Relaxed structures: TiNb5Co4Ni2

In TiNb5Co4Ni2, every Ti atom was replaced by Mo or Ta. Each began in the structure of TiNb5Co4Ni2, and the atoms and the lattice relaxed within its symmetry.

TiNb5Co4Ni2 (Imm2), relaxed in PBEsol (VASP):
{"group": "Imm2", "cell": {"a": 4.169, "b": 11.936, "c": 6.525}, "sites": [["Co", "2b", 0, 0.5, 0.3006], ["Co", "2b", 0, 0.5, 0.704], ["Co", "4d", 0, 0.1651, 0.2124], ["Nb", "2a", 0, 0, 0.4988], ["Nb", "4d", 0, 0.3112, 0.4994], ["Nb", "4d", 0, 0.359, 0.9997], ["Ni", "4d", 0, 0.1633, 0.784], ["Ti", "2a", 0, 0, 0.0057]]}
